CaZnSe2 (R-3m)

This crystal was modelled from MgZnSe2 (R-3m; itself made from MgO by substitution) by replacing Mg by Ca.

Method
r2SCAN: meta-GGA DFT (our DFT code), gave the structure
HSE06: hybrid DFT (our DFT code), relaxed for itself
PBEsol: plane-wave DFT (our DFT code), relaxed for itself
SevenNet-l3i5: machine-learned potential, relaxed for itself

Computing times, on virtual CPUs of a shared AMD EPYC server
Method | k-points | One run
r2SCAN (our DFT code) | 9×9×9 | 25 s on 1 CPU
r2SCAN (GPAW) | 9×9×9 | not given
PBEsol (our DFT code) | 9×9×9 | 16 s on 1 CPU
r2SCAN+D3(BJ) (our DFT code) | 9×9×9 | 15 s on 1 CPU
HSE06 (our DFT code) | 9×9×9 | 30 s on 6 CPUs
HISS (our DFT code) | 9×9×9 | 39 s on 6 CPUs
SevenNet-l3i5 | n/a | under 1 s on 1 CPU
One run is the wall time to compute the 4-atom cell from scratch, at fixed geometry with those k-points, plus any analysis of its bands, orbitals and charges, which differs between methods.

Structure
The crystal is trigonal (R-3m). Its primitive cell in POSCAR format:
CaZnSe2
1.0
-1.9923 3.4507 0
1.9923 3.4507 0
-1.9923 -1.1502 -6.488
Ca Zn Se
1 1 2
Direct
0.5 0 0.5
0 0 0
0.7405 0.519 0.7785
0.2595 0.481 0.2215

Ca has 6 Se at 2.93 Å; Zn has 6 Se at 2.71 Å.

Stability
At 0 K, r2SCAN finds no imaginary vibration at the zone centre, though the hybrid HISS in our DFT code finds almost no stiffness against one strain.

Properties
Band gap (eV): r2SCAN gives 2.08, HSE06 gives 2.51, PBEsol gives 1.55
Formation energy (eV/atom): r2SCAN gives −1.365, HSE06 gives −1.325, PBEsol gives −1.167, SevenNet-l3i5 gives −1.165
Volume per atom (Å³): r2SCAN gives 22.30, HSE06 gives 22.42, PBEsol gives 21.66, SevenNet-l3i5 gives 22.67
Bulk modulus (GPa): HSE06 gives 63, PBEsol gives 64
Harmonic-mean electron mass (m_e): r2SCAN gives 0.346, HSE06 gives 0.325, PBEsol gives 0.324
Harmonic-mean hole mass (m_e): r2SCAN gives 0.41, HSE06 gives 0.38, PBEsol gives 0.32
Shear modulus (GPa): HSE06 gives 17, PBEsol gives 23
Debye temperature from elasticity (K): HSE06 gives 221, PBEsol gives 255

In r2SCAN the gap is indirect; the valence edge is mainly Se p. The cohesive energies that follow leave out zero-point motion and spin-orbit coupling. Auxiliary-field quantum Monte Carlo (AFQMC, in our DFT code with VASP) gives a cohesive energy of 3.48 ± 0.05 eV/atom at the r2SCAN geometry, while PBEsol gives 3.59, r2SCAN gives 3.52, Hartree-Fock gives 2.26 and the RPA on Hartree-Fock's orbitals gives 3.22.